Relaxed structures: PbCdF4

In PbCdF4, every F atom was replaced by H, Cl or I. Each began in the structure of PbCdF4, and the atoms and the lattice relaxed within its symmetry.

PbCdCl4 (P4/mmm), unstable to distortion according to a learned potential, relaxed in PBE (Quantum ESPRESSO):
{"group": "P4/mmm", "cell": {"a": 4.801, "c": 6.912}, "sites": [["Cd", "1a", 0, 0, 0], ["Cl", "4i", 0, 0.5, 0.2354], ["Pb", "1d", 0.5, 0.5, 0.5]]}
